Relaxed structures: SnGe2Si4

In SnGe2Si4, one Si atom in 16 (site 2 of 8) was replaced by B, Al or P. All runs used one cell of 28 atoms, in which the atoms and the lattice relaxed.

SnGe2Si4 (C2), relaxed in r2SCAN:
{"group": "C2", "cell": {"a": 5.654, "b": 39.845, "c": 3.996, "beta": 134.95}, "sites": [["Ge", "2a", 0, 0.209, 0], ["Ge", "2a", 0, 0.3573, 0], ["Ge", "2a", 0, 0.6378, 0], ["Ge", "2b", 0, 0.6737, 0.5], ["Si", "2a", 0, 0.0704, 0], ["Si", "2a", 0, 0.504, 0], ["Si", "2a", 0, 0.7901, 0], ["Si", "2b", 0, 0.1035, 0.5], ["Si", "2b", 0, 0.3915, 0.5], ["Si", "2b", 0, 0.5372, 0.5], ["Si", "2b", 0, 0.8228, 0.5], ["Si", "2b", 0, 0.9713, 0.5], ["Sn", "2a", 0, 0.9313, 0], ["Sn", "2b", 0, 0.2502, 0.5]]}

SnGe2Si4 (C2), relaxed in PBEsol:
{"group": "C2", "cell": {"a": 5.644, "b": 39.72, "c": 3.99, "beta": 134.96}, "sites": [["Ge", "2a", 0, 0.2089, 0], ["Ge", "2a", 0, 0.3575, 0], ["Ge", "2a", 0, 0.6374, 0], ["Ge", "2b", 0, 0.6734, 0.5], ["Si", "2a", 0, 0.0702, 0], ["Si", "2a", 0, 0.5041, 0], ["Si", "2a", 0, 0.7903, 0], ["Si", "2b", 0, 0.1031, 0.5], ["Si", "2b", 0, 0.3917, 0.5], ["Si", "2b", 0, 0.5372, 0.5], ["Si", "2b", 0, 0.8229, 0.5], ["Si", "2b", 0, 0.9716, 0.5], ["Sn", "2a", 0, 0.9316, 0], ["Sn", "2b", 0, 0.2502, 0.5]]}

SnGe2Si4 (C2), relaxed in r2SCAN+rVV10:
{"group": "C2", "cell": {"a": 5.639, "b": 39.745, "c": 3.985, "beta": 134.95}, "sites": [["Ge", "2a", 0, 0.209, 0], ["Ge", "2a", 0, 0.3573, 0], ["Ge", "2a", 0, 0.6379, 0], ["Ge", "2b", 0, 0.6737, 0.5], ["Si", "2a", 0, 0.0705, 0], ["Si", "2a", 0, 0.504, 0], ["Si", "2a", 0, 0.7901, 0], ["Si", "2b", 0, 0.1036, 0.5], ["Si", "2b", 0, 0.3914, 0.5], ["Si", "2b", 0, 0.5373, 0.5], ["Si", "2b", 0, 0.8227, 0.5], ["Si", "2b", 0, 0.9712, 0.5], ["Sn", "2a", 0, 0.9312, 0], ["Sn", "2b", 0, 0.2501, 0.5]]}

SnGe2Si4 (started in C2), relaxed in HSE06:
{"group": "Imm2", "cell": {"a": 3.996, "b": 4.001, "c": 39.804}, "sites": [["Ge", "2a", 0, 0, 0.1737], ["Ge", "2b", 0, 0.5, 0.2092], ["Ge", "2b", 0, 0.5, 0.3574], ["Ge", "2b", 0, 0.5, 0.6377], ["Si", "2a", 0, 0, 0.0371], ["Si", "2a", 0, 0, 0.3228], ["Si", "2a", 0, 0, 0.4712], ["Si", "2a", 0, 0, 0.6034], ["Si", "2a", 0, 0, 0.8916], ["Si", "2b", 0, 0.5, 0.0703], ["Si", "2b", 0, 0.5, 0.5039], ["Si", "2b", 0, 0.5, 0.7901], ["Sn", "2a", 0, 0, 0.7503], ["Sn", "2b", 0, 0.5, 0.9313]]}

B substituting for Si (site 2 of 8) in SnGe2Si4 (C2), 1 in 16, relaxed in r2SCAN:
28
Lattice="3.9333 -3.9442 0 3.9461 3.9569 0 -1.973 -1.9785 19.859" pbc="T T T"
Si 1.98 -1.973 0.116
Si 5.893 -1.965 0.116
Si 1.97 0.003 1.454
Si 5.91 0.01 1.459
Si 0.004 -0.004 2.794
Si 3.936 0.01 2.794
Si 3.937 -1.969 4.123
Si 3.943 1.982 4.129
Ge 1.967 -1.985 5.508
Ge 5.906 -1.952 5.508
Ge 1.97 0.003 6.928
Ge 5.91 0.01 6.984
Ge 0.032 0 8.384
Ge 3.908 0.007 8.384
Sn -0.003 -1.975 10.051
Sn 3.937 -1.969 10.053
Si 1.966 -2.165 11.716
Si 5.907 -1.773 11.716
B 1.963 -3.947 12.811
Si 1.97 0.003 12.815
Ge 3.76 -3.944 14.047
Ge 4.113 0.006 14.047
Si -0.003 -1.975 15.419
Si 3.937 -1.969 15.419
Sn 1.967 -1.936 17.039
Sn 1.973 1.942 17.039
Si 1.963 -3.947 18.626
Si 1.97 0.003 18.687

B substituting for Si (site 2 of 8) in SnGe2Si4 (C2), 1 in 16, relaxed in PBEsol:
28
Lattice="3.9227 -3.9353 0 3.936 3.9487 0 -1.968 -1.9743 19.8184" pbc="T T T"
Si 1.978 -1.969 0.113
Si 5.874 -1.96 0.113
Si 1.965 0.003 1.444
Si 5.894 0.01 1.451
Si 0.005 -0.005 2.782
Si 3.925 0.012 2.782
Si 3.926 -1.964 4.106
Si 3.933 1.978 4.114
Ge 1.962 -1.985 5.493
Ge 5.89 -1.944 5.493
Ge 1.965 0.003 6.909
Ge 5.894 0.01 6.977
Ge 0.036 0 8.376
Ge 3.893 0.007 8.376
Sn -0.003 -1.971 10.044
Sn 3.926 -1.964 10.046
Si 1.961 -2.166 11.707
Si 5.891 -1.762 11.707
B 1.958 -3.939 12.79
Si 1.965 0.003 12.793
Ge 3.74 -3.935 14.012
Ge 4.112 0.007 14.012
Si -0.003 -1.971 15.383
Si 3.926 -1.964 15.382
Sn 1.961 -1.926 17.001
Sn 1.968 1.932 17.001
Si 1.958 -3.939 18.578
Si 1.965 0.003 18.653

B substituting for Si (site 2 of 8) in SnGe2Si4 (C2), 1 in 16, relaxed in r2SCAN+rVV10:
28
Lattice="3.9227 -3.934 0 3.9353 3.9466 0 -1.9677 -1.9733 19.8118" pbc="T T T"
Si 1.975 -1.968 0.115
Si 5.876 -1.96 0.115
Si 1.964 0.003 1.451
Si 5.893 0.01 1.456
Si 0.004 -0.004 2.79
Si 3.925 0.01 2.79
Si 3.926 -1.964 4.117
Si 3.932 1.976 4.123
Ge 1.962 -1.981 5.499
Ge 5.89 -1.946 5.499
Ge 1.964 0.003 6.912
Ge 5.893 0.01 6.971
Ge 0.032 0 8.365
Ge 3.897 0.007 8.365
Sn -0.003 -1.97 10.027
Sn 3.926 -1.964 10.029
Si 1.961 -2.16 11.688
Si 5.891 -1.768 11.688
B 1.958 -3.937 12.779
Si 1.964 0.003 12.783
Ge 3.749 -3.934 14.011
Ge 4.103 0.006 14.011
Si -0.003 -1.97 15.379
Si 3.926 -1.964 15.379
Sn 1.961 -1.929 16.996
Sn 1.968 1.936 16.996
Si 1.958 -3.937 18.578
Si 1.964 0.003 18.643

B substituting for Si (site 2 of 8) in SnGe2Si4 (C2), 1 in 16, relaxed in HSE06:
28
Lattice="3.9471 -3.9287 0 3.9472 3.9287 0 -1.9736 -1.9644 19.9071" pbc="T T T"
Si 1.988 -1.966 0.107
Si 5.906 -1.963 0.107
Si 1.974 0 1.448
Si 5.921 0 1.454
Si 0.004 -0.005 2.783
Si 3.943 0.005 2.783
Si 3.947 -1.964 4.117
Si 3.947 1.964 4.125
Ge 1.975 -1.977 5.502
Ge 5.919 -1.951 5.502
Ge 1.974 0 6.945
Ge 5.921 0 6.997
Ge 0.028 -0.001 8.394
Ge 3.919 0.001 8.394
Sn 0 -1.964 10.118
Sn 3.947 -1.964 10.117
Si 1.974 -2.158 11.755
Si 5.92 -1.771 11.755
B 1.974 -3.929 12.855
Si 1.974 0 12.865
Ge 3.769 -3.929 14.087
Ge 4.125 0 14.087
Si 0 -1.964 15.469
Si 3.947 -1.964 15.469
Sn 1.973 -1.926 17.08
Sn 1.974 1.926 17.08
Si 1.974 -3.929 18.667
Si 1.974 0 18.733

Al substituting for Si (site 2 of 8) in SnGe2Si4 (C2), 1 in 16, relaxed in r2SCAN:
28
Lattice="3.9862 -4.0068 0 3.9953 4.0159 0 -1.9977 -2.0079 20.0637" pbc="T T T"
Si 1.986 -2.003 0.181
Si 2.005 2.007 0.181
Si 1.995 0.002 1.504
Si 5.986 0.007 1.5
Si 3.984 -4.004 2.827
Si 3.993 0.002 2.827
Si 3.989 -2.001 4.144
Si 3.993 2.01 4.141
Ge 1.993 -1.994 5.511
Ge 1.998 1.999 5.511
Ge 5.986 0.007 6.926
Ge 1.995 0.002 6.967
Ge 3.963 -4.007 8.356
Ge 4.014 0.005 8.356
Sn 3.989 -2.001 10.018
Sn 3.993 2.01 10.02
Si 1.994 -1.949 11.624
Si 1.997 1.954 11.624
Al 1.991 -4.009 12.927
Si 1.995 0.002 12.939
Ge 0.032 0 14.379
Ge 3.959 0.004 14.379
Si -0.002 -2.006 15.717
Si 3.989 -2.001 15.716
Sn 1.994 -2.026 17.342
Sn 5.983 -1.976 17.342
Si 1.995 0.002 18.915
Si 1.991 -4.009 18.954

Al substituting for Si (site 2 of 8) in SnGe2Si4 (C2), 1 in 16, relaxed in PBEsol:
28
Lattice="3.9779 -3.9977 0 3.9861 4.0059 0 -1.9931 -2.003 20.0354" pbc="T T T"
Si 1.979 -1.998 0.181
Si 2.003 2.002 0.181
Si 1.991 0.002 1.499
Si 5.973 0.006 1.493
Si 3.974 -3.994 2.815
Si 3.985 0.001 2.815
Si 3.98 -1.997 4.128
Si 3.984 2.005 4.123
Ge 1.988 -1.987 5.494
Ge 1.994 1.991 5.494
Ge 5.973 0.006 6.906
Ge 1.991 0.002 6.956
Ge 3.952 -3.998 8.344
Ge 4.008 0.004 8.344
Sn 3.98 -1.997 10.01
Sn 3.984 2.005 10.012
Si 1.99 -1.944 11.614
Si 1.992 1.948 11.614
Al 1.987 -4 12.914
Si 1.991 0.002 12.928
Ge 0.032 0 14.363
Ge 3.95 0.004 14.363
Si -0.002 -2.001 15.702
Si 3.98 -1.997 15.7
Sn 1.99 -2.024 17.322
Sn 5.97 -1.969 17.322
Si 1.987 -4 18.935
Si 1.991 0.002 18.889

Al substituting for Si (site 2 of 8) in SnGe2Si4 (C2), 1 in 16, relaxed in r2SCAN+rVV10:
28
Lattice="3.9748 -3.9968 0 3.9844 4.0064 0 -1.9922 -2.0032 20.0116" pbc="T T T"
Si 1.979 -1.998 0.181
Si 2 2.002 0.181
Si 1.99 0.002 1.502
Si 5.969 0.007 1.497
Si 3.972 -3.994 2.822
Si 3.982 0.002 2.822
Si 3.977 -1.996 4.137
Si 3.982 2.006 4.133
Ge 1.987 -1.988 5.5
Ge 1.993 1.993 5.5
Ge 5.969 0.007 6.907
Ge 1.99 0.002 6.951
Ge 3.951 -3.997 8.334
Ge 4.003 0.005 8.334
Sn 3.977 -1.996 9.988
Sn 3.982 2.006 9.99
Si 1.989 -1.945 11.592
Si 1.991 1.95 11.592
Al 1.985 -3.999 12.893
Si 1.99 0.002 12.903
Ge 0.033 0 14.34
Ge 3.947 0.004 14.34
Si -0.002 -2.001 15.674
Si 3.977 -1.996 15.673
Sn 1.988 -2.022 17.296
Sn 5.967 -1.97 17.296
Si 1.985 -3.999 18.906
Si 1.99 0.002 18.864

Al substituting for Si (site 2 of 8) in SnGe2Si4 (C2), 1 in 16, relaxed in HSE06:
28
Lattice="3.9991 -3.9981 0 4.0004 3.9994 0 -2.0002 -1.9997 20.07" pbc="T T T"
Si 1.992 -1.998 0.172
Si 2.008 1.999 0.172
Si 2 0 1.497
Si 6 0.001 1.492
Si 3.996 -3.995 2.813
Si 4.003 -0.002 2.813
Si 3.999 -1.999 4.132
Si 4 2 4.128
Ge 1.999 -1.99 5.498
Ge 2.001 1.99 5.498
Ge 6 0.001 6.927
Ge 2 0 6.968
Ge 3.977 -3.998 8.355
Ge 4.022 0 8.355
Sn 0 -1.999 10.049
Sn 3.999 -1.999 10.05
Si 1.999 -1.942 11.63
Si 2 1.943 11.63
Al 1.999 -3.998 12.949
Si 2 0 12.965
Ge 0.03 0 14.39
Ge 3.97 0.001 14.39
Si 0 -1.999 15.735
Si 3.999 -1.999 15.735
Sn 2 -2.021 17.346
Sn 5.999 -1.976 17.346
Si 2 0 18.918
Si 1.999 -3.998 18.957

P substituting for Si (site 2 of 8) in SnGe2Si4 (C2), 1 in 16, relaxed in r2SCAN:
28
Lattice="4.0058 -4.0285 0 4.0094 4.0321 0 -2.0047 -2.016 19.6264" pbc="T T T"
Si 2.009 -2.015 0.163
Si 6.005 -2.012 0.163
Si 2.004 0.001 1.457
Si 6.011 0.003 1.46
Si 0.002 -0.002 2.757
Si 4.006 0.004 2.757
Si 4.007 -2.013 4.043
Si 4.008 2.017 4.047
Ge 2.004 -2.02 5.4
Ge 6.01 -2.006 5.4
Ge 2.004 0.001 6.801
Ge 6.011 0.003 6.827
Ge 0.017 -0.001 8.223
Ge 3.99 0.003 8.223
Sn 4.007 -2.013 9.848
Sn -0.001 -2.015 9.851
Si 2.005 -2.032 11.432
Si 6.009 -1.995 11.432
Si 2.004 0.001 12.631
P 2.002 -4.029 12.667
Ge 0.024 0 14.021
Ge 3.984 0.002 14.021
Si -0.001 -2.015 15.34
Si 4.007 -2.013 15.339
Sn 2.003 -1.996 16.923
Sn 2.005 1.997 16.923
Si 2.002 -4.029 18.484
Si 2.004 0.001 18.512

P substituting for Si (site 2 of 8) in SnGe2Si4 (C2), 1 in 16, relaxed in PBEsol:
28
Lattice="4.0001 -4.0217 0 4.0046 4.0262 0 -2.0023 -2.0131 19.5527" pbc="T T T"
Si 2.008 -2.012 0.166
Si 5.994 -2.008 0.166
Si 2.001 0.001 1.448
Si 6.004 0.003 1.454
Si 0.003 -0.003 2.739
Si 4 0.005 2.739
Si 4.001 -2.01 4.015
Si 4.003 2.014 4.021
Ge 2.001 -2.02 5.368
Ge 6.001 -1.999 5.368
Ge 2.001 0.001 6.762
Ge 6.004 0.003 6.8
Ge 0.022 -0.002 8.191
Ge 3.98 0.004 8.191
Sn -0.001 -2.012 9.819
Sn 4.001 -2.01 9.814
Si 2.002 -2.036 11.394
Si 6 -1.983 11.394
P 1.999 -4.023 12.627
Si 2.001 0.001 12.585
Ge 0.022 0 13.973
Ge 3.98 0.002 13.973
Si -0.001 -2.012 15.288
Si 4.001 -2.01 15.288
Sn 2 -1.988 16.866
Sn 2.003 1.99 16.866
Si 1.999 -4.023 18.417
Si 2.001 0.001 18.455

P substituting for Si (site 2 of 8) in SnGe2Si4 (C2), 1 in 16, relaxed in r2SCAN+rVV10:
28
Lattice="3.9965 -4.0188 0 4.0004 4.0227 0 -2.0002 -2.0113 19.5558" pbc="T T T"
Si 2.005 -2.01 0.163
Si 5.99 -2.007 0.163
Si 1.999 0.001 1.453
Si 5.998 0.003 1.457
Si 0.002 -0.002 2.749
Si 3.996 0.004 2.749
Si 3.997 -2.008 4.03
Si 3.999 2.012 4.035
Ge 1.999 -2.017 5.381
Ge 5.996 -2 5.381
Ge 1.999 0.001 6.774
Ge 5.998 0.003 6.804
Ge 0.019 -0.001 8.192
Ge 3.979 0.003 8.192
Sn -0.001 -2.01 9.814
Sn 3.997 -2.008 9.81
Si 2 -2.029 11.39
Si 5.995 -1.988 11.39
P 1.997 -4.02 12.622
Si 1.999 0.001 12.584
Ge 0.023 0 13.969
Ge 3.976 0.002 13.969
Si -0.001 -2.01 15.282
Si 3.997 -2.008 15.282
Sn 1.998 -1.989 16.861
Sn 2.001 1.991 16.861
Si 1.997 -4.02 18.416
Si 1.999 0.001 18.448

P substituting for Si (site 2 of 8) in SnGe2Si4 (C2), 1 in 16, relaxed in HSE06:
28
Lattice="4.0141 -4.018 0 4.0142 4.0181 0 -2.0071 -2.0091 19.6551" pbc="T T T"
Si 2.011 -2.009 0.152
Si 6.017 -2.009 0.152
Si 2.007 0 1.455
Si 6.021 0 1.457
Si 0.001 -0.001 2.755
Si 4.013 0.001 2.755
Si 4.014 -2.009 4.054
Si 4.014 2.009 4.055
Ge 2.007 -2.015 5.412
Ge 6.021 -2.003 5.412
Ge 2.007 0 6.823
Ge 6.021 0 6.849
Ge 0.017 0 8.247
Ge 3.997 0 8.247
Sn 0 -2.009 9.876
Sn 4.014 -2.009 9.876
Si 2.007 -2.03 11.448
Si 6.021 -1.988 11.448
P 2.007 -4.018 12.697
Si 2.007 0 12.656
Ge 0.028 0 14.031
Ge 3.986 0 14.031
Si 0 -2.009 15.361
Si 4.014 -2.009 15.362
Sn 2.007 -1.997 16.938
Sn 2.007 1.997 16.938
Si 2.007 -4.018 18.507
Si 2.007 0 18.523
